Relaxed structures: BaSe3

In BaSe3, every Se atom was replaced by S or Te. Each began in the structure of BaSe3, and the atoms and the lattice relaxed within its symmetry.

BaSe3 (Cmcm), relaxed in LDA (Quantum ESPRESSO):
{"group": "Cmcm", "cell": {"a": 8.066, "b": 10.558, "c": 5.769}, "sites": [["Ba", "4c", 0, 0.1439, 0.75], ["Se", "4c", 0, 0.2743, 0.25], ["Se", "8g", 0.2212, 0.1281, 0.25]]}

BaS3 (Cmcm), relaxed in r2SCAN (VASP):
{"group": "Cmcm", "cell": {"a": 7.951, "b": 10.459, "c": 5.86}, "sites": [["Ba", "4c", 0, 0.1502, 0.75], ["S", "4c", 0, 0.257, 0.25], ["S", "8g", 0.2031, 0.1327, 0.25]]}

BaS3 (Cmcm), relaxed in PBEsol (VASP):
{"group": "Cmcm", "cell": {"a": 7.836, "b": 10.323, "c": 5.708}, "sites": [["Ba", "4c", 0, 0.148, 0.75], ["S", "4c", 0, 0.2599, 0.25], ["S", "8g", 0.2053, 0.1333, 0.25]]}

BaS3 (Cmcm), relaxed in LDA (Quantum ESPRESSO):
{"group": "Cmcm", "cell": {"a": 7.704, "b": 10.203, "c": 5.652}, "sites": [["Ba", "4c", 0, 0.1464, 0.75], ["S", "4c", 0, 0.2613, 0.25], ["S", "8g", 0.2084, 0.1332, 0.25]]}

BaTe3 (Cmcm), relaxed in PBEsol (VASP):
{"group": "Cmcm", "cell": {"a": 9.103, "b": 11.034, "c": 6.103}, "sites": [["Ba", "4c", 0, 0.1484, 0.75], ["Te", "4c", 0, 0.2987, 0.25], ["Te", "8g", 0.2195, 0.1263, 0.25]]}

BaTe3 (Cmcm), relaxed in LDA (Quantum ESPRESSO):
{"group": "Cmcm", "cell": {"a": 9.016, "b": 10.773, "c": 6.044}, "sites": [["Ba", "4c", 0, 0.1495, 0.75], ["Te", "4c", 0, 0.3036, 0.25], ["Te", "8g", 0.2201, 0.1251, 0.25]]}

BaS3 (Cmcm), held on the lattice of BaSe3, relaxed in r2SCAN (VASP):
{"group": "Cmcm", "cell": {"a": 8.446, "b": 10.8, "c": 6.009}, "sites": [["Ba", "4c", 0, 0.1543, 0.75], ["S", "4c", 0, 0.2533, 0.25], ["S", "8g", 0.1924, 0.1338, 0.25]]}

BaS3 (Cmcm), held on the lattice of BaSe3, relaxed in PBEsol (VASP):
{"group": "Cmcm", "cell": {"a": 8.223, "b": 10.701, "c": 5.836}, "sites": [["Ba", "4c", 0, 0.1518, 0.75], ["S", "4c", 0, 0.2555, 0.25], ["S", "8g", 0.1967, 0.1341, 0.25]]}

BaS3 (Cmcm), held on the lattice of BaSe3, relaxed in LDA (Quantum ESPRESSO):
{"group": "Cmcm", "cell": {"a": 8.067, "b": 10.556, "c": 5.768}, "sites": [["Ba", "4c", 0, 0.1504, 0.75], ["S", "4c", 0, 0.2575, 0.25], ["S", "8g", 0.1999, 0.1343, 0.25]]}
